Relaxed structures: CuAl4

One point defect at a time was put into CuAl4: Al-on-Cu antisite; O interstitial; H interstitial. The perfect cell has 25 atoms. Its lattice was held, and the atoms relaxed.

A neutral Al-on-Cu antisite in CuAl4 (I4/mmm), 25-atom cell, relaxed in r2SCAN (VASP):
{"group": "I4/m", "cell": {"a": 6.287, "c": 18.69}, "sites": [["Al", "2b", 0, 0, 0.5], ["Al", "4e", 0, 0, 0.0875], ["Al", "4e", 0, 0, 0.3048], ["Al", "16i", 0.0985, 0.298, 0.198], ["Al", "16i", 0.1038, 0.3067, 0.4079], ["Cu", "8h", 0.106, 0.3041, 0]]}

A neutral Al-on-Cu antisite in CuAl4 (I4/mmm), 25-atom cell, relaxed in PBEsol (GPAW):
{"group": "I4/m", "cell": {"a": 6.316, "c": 18.781}, "sites": [["Al", "2a", 0, 0, 0], ["Al", "4e", 0, 0, 0.195], ["Al", "4e", 0, 0, 0.4135], ["Al", "16i", 0.0984, 0.2979, 0.3021], ["Al", "16i", 0.1044, 0.3073, 0.0918], ["Cu", "8h", 0.1058, 0.305, 0.5]]}

A neutral O interstitial in CuAl4 (I4/mmm), 25-atom cell, relaxed in r2SCAN (VASP):
26
Lattice="2.8118 -5.6236 0 -5.6236 -2.8118 0 1.4059 4.2177 -9.345" pbc="T T T"
Cu 0.041 -2.83 -9.22
Cu -2.745 0.018 -9.22
Cu 0 -0.003 -9.208
Cu 2.92 0.003 -9.208
Cu 0.054 2.812 -9.208
Al -1.347 -4.219 -7.575
Al -1.352 -1.406 -7.565
Al 1.457 -1.401 -7.612
Al -1.357 1.407 -7.575
Al 1.463 1.401 -7.612
Al -2.768 -2.801 -5.6
Al 0.056 -2.812 -5.593
Al 2.866 -2.812 -5.623
Al -2.759 0 -5.593
Al 0.065 -0.011 -5.6
Al -1.465 -4.207 -3.66
Al 1.573 -4.229 -3.66
Al -4.149 -1.413 -3.578
Al -1.352 -1.406 -3.562
Al 1.446 -1.399 -3.578
O 0.054 -4.218 -2.603
Al 0.044 -5.677 -1.45
Al -2.758 -5.624 -1.542
Al -2.759 -2.802 -1.54
Al 0.064 -2.758 -1.45
Al 0.056 -0.009 -1.54

A neutral O interstitial in CuAl4 (I4/mmm), 25-atom cell, relaxed in PBEsol (GPAW):
26
Lattice="2.8246 -5.6493 0 -5.6493 -2.8246 0 1.4123 4.2369 -9.3906" pbc="T T T"
Cu 0.036 -2.846 -9.266
Cu -2.752 0.021 -9.266
Cu -0.003 -0.003 -9.254
Cu 2.936 0.003 -9.254
Cu 0.054 2.825 -9.249
Al 1.461 -1.407 -7.661
Al 1.472 1.407 -7.661
Al -1.353 -4.239 -7.622
Al -1.358 -1.412 -7.611
Al -1.363 1.414 -7.622
Al 2.879 -2.825 -5.662
Al -2.783 -2.809 -5.632
Al 0.054 -2.828 -5.618
Al -2.77 0.004 -5.618
Al 0.067 -0.016 -5.632
Al -1.485 -4.225 -3.683
Al 1.594 -4.249 -3.683
Al -4.16 -1.415 -3.591
Al -1.358 -1.412 -3.571
Al 1.444 -1.409 -3.591
O 0.054 -4.237 -2.618
Al -2.77 -5.649 -1.544
Al -2.768 -2.817 -1.538
Al 0.052 -0.007 -1.538
Al 0.043 -5.705 -1.438
Al 0.066 -2.769 -1.438

A neutral H interstitial in CuAl4 (I4/mmm), 25-atom cell, relaxed in r2SCAN (VASP):
{"group": "I-4", "cell": {"a": 6.287, "c": 18.69}, "sites": [["Al", "4e", 0, 0, 0.0854], ["Al", "4e", 0, 0, 0.3028], ["Al", "8g", 0.098, 0.3011, 0.412], ["Al", "8g", 0.0991, 0.3006, 0.5887], ["Al", "8g", 0.1046, 0.3013, 0.1964], ["Al", "8g", 0.1061, 0.2862, 0.8073], ["Cu", "2b", 0, 0, 0.5], ["Cu", "8g", 0.103, 0.3028, 0.9998], ["H", "2d", 0, 0.5, 0.75]]}

A neutral H interstitial in CuAl4 (I4/mmm), 25-atom cell, relaxed in PBEsol (GPAW):
{"group": "I-4", "cell": {"a": 6.316, "c": 18.781}, "sites": [["Al", "4e", 0, 0, 0.0845], ["Al", "4e", 0, 0, 0.3028], ["Al", "8g", 0.0979, 0.301, 0.4127], ["Al", "8g", 0.0991, 0.3006, 0.5882], ["Al", "8g", 0.1054, 0.3016, 0.1962], ["Al", "8g", 0.1064, 0.2852, 0.8078], ["Cu", "2b", 0, 0, 0.5], ["Cu", "8g", 0.1032, 0.3034, 0.9998], ["H", "2d", 0, 0.5, 0.75]]}
